Computed properties of MgGe2ZnO4 (Pmm2)

MgGe2ZnO4 was built from MgCd2ZnO4 (Pmm2; itself made from ZnO by substitution) by replacing Cd by Ge.

Method
We optimised the atoms and lattice with plane-wave r2SCAN+D3(BJ) in VASP, keeping the symmetry. We then ran the hybrid HSE06+D3(BJ) (VASP) on the result. For comparison we relaxed it with rev-vdW-DF2 (VASP).

Computing times, on virtual CPUs of a shared AMD EPYC server
Method | k-points | One run
r2SCAN+D3(BJ) (VASP) | 11×9×6 | 4 min on 6 CPUs
rev-vdW-DF2 (VASP) | 11×9×6 | 3.1 min on 2 CPUs
MGGAC (VASP) | 11×9×6 | 5.3 min on 4 CPUs
HSE06+D3(BJ) (VASP) | 10×8×6 | 1.9 h on 16 CPUs
RPA@r2SCAN (VASP) | n/a | 3.3 h on 16 CPUs
One run is the wall time to compute the 8-atom cell from scratch, at fixed geometry with those k-points, plus any analysis of its bands, orbitals and charges, which differs between methods. HSE06+D3(BJ) (VASP) takes its exact exchange from every second k-point along each axis. The RPA's time for a cell covers about twenty starts of its program, on the primitive cell and several k-meshes, which count as one run.

An atom moved by 1.0 Å as the cell relaxed, so its bonds may not be those that it was built with. The cell's proportions changed by 43% as it relaxed. A machine-learned potential finds that this structure, once disturbed, distorts and gains at least 142 meV per atom.

Structure
Orthorhombic, Pmm2 (No. 25), with a = 4.108 Å, b = 4.495 Å, c = 5.017 Å
O 1a (0, 0, 0.632), 1d (1/2, 1/2, 0.706), 1c (1/2, 0, 0.364), 1b (0, 1/2, 0.212)
Mg 1b (0, 1/2, 0.790)
Zn 1d (1/2, 1/2, 0.304)
Ge 1a (0, 0, 0.245), 1c (1/2, 0, 0.747)

Mg has 5 O at 2.10 to 2.38 Å; Zn has 5 O at 2.02 to 2.27 Å; Ge has 5 O at 1.92 to 2.26 Å.

Properties
Property | r2SCAN+D3(BJ) | HSE06+D3(BJ) | rev-vdW-DF2
Band gap (eV) | 0.31 | 0.92 | 0.03
Formation energy (eV/atom) | −1.474 | n/a | −1.499
Volume per atom (Å³) | 11.58 | n/a | 11.95
Harmonic-mean electron mass (m_e) | 0.635 | n/a | n/a
Harmonic-mean hole mass (m_e) | 0.45 | n/a | n/a

In r2SCAN+D3(BJ) the gap is indirect; the valence edge is mainly O p and Ge s; the conduction edge is mainly Zn s.

Stability
The RPA's numerical error is about 5 meV per atom in a crystal with a clear gap and 15 in one without, or at times three times that, so it doesn't resolve smaller differences. In RPA@r2SCAN (VASP), at the r2SCAN+D3(BJ) geometry, this crystal's formation energy from the elements is −1.442 eV/atom.